Computed properties of PbGeO2 (Pnma)

PbGeO2 was modelled from SnGeO2 (Pmn21; itself made from SnO by substitution) by replacing Sn by Pb.

How was it computed?
VASP relaxed the cell in rev-vdW-DF2, with PBE PAW potentials (O, Ge_d, Pb_d), a 520 eV cutoff, Gaussian smearing of 0.02 eV. That geometry also served for the hybrid HSE06@PBE (GPAW) and r2SCAN+rVV10 (VASP).

Computing times, on virtual CPUs of a shared Intel Xeon server
Method | k-points | One run
rev-vdW-DF2 (VASP) | 5×5×2 | not given
r2SCAN+rVV10 (VASP) | 5×5×2 | not given
HSE06@PBE (GPAW) | 3×3×1 | 2.3 min on 4 CPUs
One run is the wall time to compute the 16-atom cell from scratch, at fixed geometry with those k-points, plus any analysis of its bands, orbitals and charges, which differs between methods.

A machine-learned potential finds that this structure, once disturbed, distorts and gains at least 24 meV per atom. Spin-orbit coupling is left out of the properties listed below, though the crystal holds Pb.

What does the calculation predict?
Property | Method and value
Band gap (eV) | rev-vdW-DF2 gives 1.76, HSE06@PBE gives 2.63, r2SCAN+rVV10 gives 2.04
Formation energy (eV/atom) | rev-vdW-DF2 gives −1.301
Volume per atom (Å³) | rev-vdW-DF2 gives 17.14

In rev-vdW-DF2 the gap is indirect; the valence edge is mainly O p and Ge s; the conduction edge is mainly Pb p and Ge p. Local-orbital LDA in the program CP2K disagrees on the volume per atom, giving 15.83 Å³.

Where are the atoms?
The crystal is orthorhombic (Pnma). Its primitive cell in extended XYZ format, in Å:
16
Lattice="4.5226 0 0 0 5.2665 0 0 0 11.5127" pbc="T T T"
O 2.261 4.587 0.564
O 2.261 4.308 6.343
O 2.261 1.675 2.052
O 2.261 1.954 7.831
O 0 0.958 0.587
O 0 0.679 6.32
O 0 3.312 2.075
O 0 3.591 7.809
Ge 2.261 1.185 0.214
Ge 2.261 3.818 8.181
Ge 0 4.081 5.97
Ge 0 1.448 2.425
Pb 2.261 1.339 5.602
Pb 2.261 3.972 2.793
Pb 0 3.928 11.359
Pb 0 1.294 8.549